Cubic Mn21B6As2 from first principles

The starting structure is that of Ni21B6Sb2 (Fm-3m), with Ni replaced by Mn, and Sb replaced by As.

Method
VASP relaxed the atoms and the lattice in PBE, with PBE PAW potentials (B, Mn_pv, As), a 520 eV cutoff, Gaussian smearing of 0.1 eV and 4×4×4 k-points along the computed cell's own vectors. The spins are collinear and spin–orbit coupling is left out, so no moment has an orbital part. An atom's moment is the part within a sphere round it, so the atoms' moments needn't add up to the cell's. In a test, such moments on V to Ni lay typically 0.2 to 0.4 μB from measured ordered moments.

Computing times, on virtual CPUs of a shared Intel Xeon server
Method | k-points | Work | Runs | Total CPU time
PBE (VASP) | 4×4×4 | 1 cell of 29 atoms, relaxed | 3 | 2.4 h
A total includes any relaxation, mostly from another method's geometry, and further runs for band edges, spin states, other properties or references, whose cells and meshes can differ.

The PBE formation energy is against the pure elements, each relaxed by the same method, and has no fitted corrections. In a test on known compounds, such values lay typically 0.05 eV per atom from measured enthalpies, and over 0.18 in one case of ten. It doesn't show whether the crystal is stable against other compounds.

Structure
The crystal is cubic (Fm-3m). Its 29-atom cell in extended XYZ format, in Å:
29
Lattice="0 5.2772 5.2772 5.2772 0 5.2772 5.2772 5.2772 0" pbc="T T T"
B 5.277 5.277 7.648
B 5.277 7.648 5.277
B 5.277 2.906 5.277
B 2.906 5.277 5.277
B 7.648 5.277 5.277
B 5.277 5.277 2.906
Mn 3.473 3.473 0
Mn 4.024 4.024 6.531
Mn 6.531 4.024 6.531
Mn 1.804 3.473 5.277
Mn 5.277 3.473 1.804
Mn 0 3.473 3.473
Mn 1.804 1.804 0
Mn 1.804 0 1.804
Mn 3.473 5.277 1.804
Mn 1.804 5.277 3.473
Mn 0 1.804 1.804
Mn 3.473 0 3.473
Mn 6.531 6.531 4.024
Mn 5.277 1.804 3.473
Mn 3.473 1.804 5.277
Mn 0 0 0
Mn 4.024 6.531 4.024
Mn 6.531 4.024 4.024
Mn 4.024 4.024 4.024
Mn 4.024 6.531 6.531
Mn 6.531 6.531 6.531
As 2.639 2.639 2.639
As 7.916 7.916 7.916

Spin moments in μB, in the same order of atoms:
PBE: −0.06 −0.06 −0.06 −0.06 −0.06 −0.06 0.80 0.76 0.76 0.80 0.80 0.80 0.80 0.80 0.80 0.80 0.80 0.80 0.76 0.80 0.80 2.40 0.76 0.76 0.76 0.76 0.76 −0.04 −0.04

Results
Property | Method and value
Net spin moment of the 29-atom cell | PBE gives 17.94 μB
Formation energy | PBE gives −0.176 eV/atom
Volume | PBE gives 10.14 Å³ per atom

In PBE the state given has parallel spins, and no gap or one of under 0.1 eV. Its spins started with sizes of 4 μB on Mn. The crystal was relaxed from a start with parallel spins. No other order was tried, so the true one is left open. The relaxation kept the symmetry of the atoms and their starting spins. Any distortions of under 0.02 Å were then averaged out.